MgCd2ZnSSe3 (Pm)

This crystal was derived from Cd3HgSSe3 (Amm2; itself made from CdSe by substitution) by replacing 33.3% of the Cd by Mg in an ordered pattern, then replacing Hg by Zn.

HSE06: hybrid DFT (our DFT code), gave the structure
r2SCAN: meta-GGA DFT (our DFT code), relaxed for itself
r2SCAN+SOC: meta-GGA DFT (our DFT code), relaxed for itself

Computing times, on virtual CPUs of a shared AMD EPYC server
Method | k-points | One run
HSE06 (our DFT code) | 4×2×2 | 81 s on 1 CPU
r2SCAN (our DFT code) | 6×4×4 | 90 s on 1 CPU
r2SCAN+SOC (our DFT code) | 6×4×4 | 1.9 min on 2 CPUs
B3PW91 (VASP) | 4×2×2 | not given
One run is the wall time to compute the 8-atom cell from scratch, at fixed geometry with those k-points, plus any analysis of its bands, orbitals and charges, which differs between methods. Semilocal runs correct the energies, forces and stresses of HSE06 (our DFT code) and B3PW91 (VASP) for a coarse k-mesh, and a single run's time leaves them out.

The formation energy's elemental references include the S8 molecule. The HSE06 k-mesh is coarse, which can put its gap about 0.05 eV off.

data_MgCd2ZnSSe3
_symmetry_space_group_name_H-M 'Pm'
_symmetry_Int_Tables_number 6
_cell_length_a 7.252
_cell_length_b 4.168
_cell_length_c 7.267
_cell_angle_alpha 90
_cell_angle_beta 109.3
_cell_angle_gamma 90
loop_
_atom_site_label
_atom_site_fract_x
_atom_site_fract_y
_atom_site_fract_z
S1 0.8791 0 0.1117
Se1 0.3765 0 0.6367
Se2 0.362 0.5 0.1129
Se3 0.8805 0.5 0.6431
Mg1 0.5134 0 0.0076
Cd1 0.9951 0 0.4869
Cd2 0.4984 0.5 0.4952
Zn1 0.9949 0.5 0.0059

Property | Method and value
Band gap (eV) | HSE06 gives 1.90, r2SCAN gives 1.43, r2SCAN+SOC gives 1.33
Formation energy (eV/atom) | HSE06 gives −0.940, r2SCAN gives −0.952, r2SCAN+SOC gives −0.951
Volume per atom (Å³) | HSE06 gives 25.91, r2SCAN gives 25.70, r2SCAN+SOC gives 25.69
Harmonic-mean electron mass (m_e) | r2SCAN gives 0.150, r2SCAN+SOC gives 0.149

In HSE06 the gap is direct. OptB88-vdW in the program VASP disagrees on the band gap, giving 0.76 eV. PBEsol in our DFT code disagrees on the band gap, giving 0.85 eV.

At 0 K, HSE06 finds no imaginary vibration at the zone centre.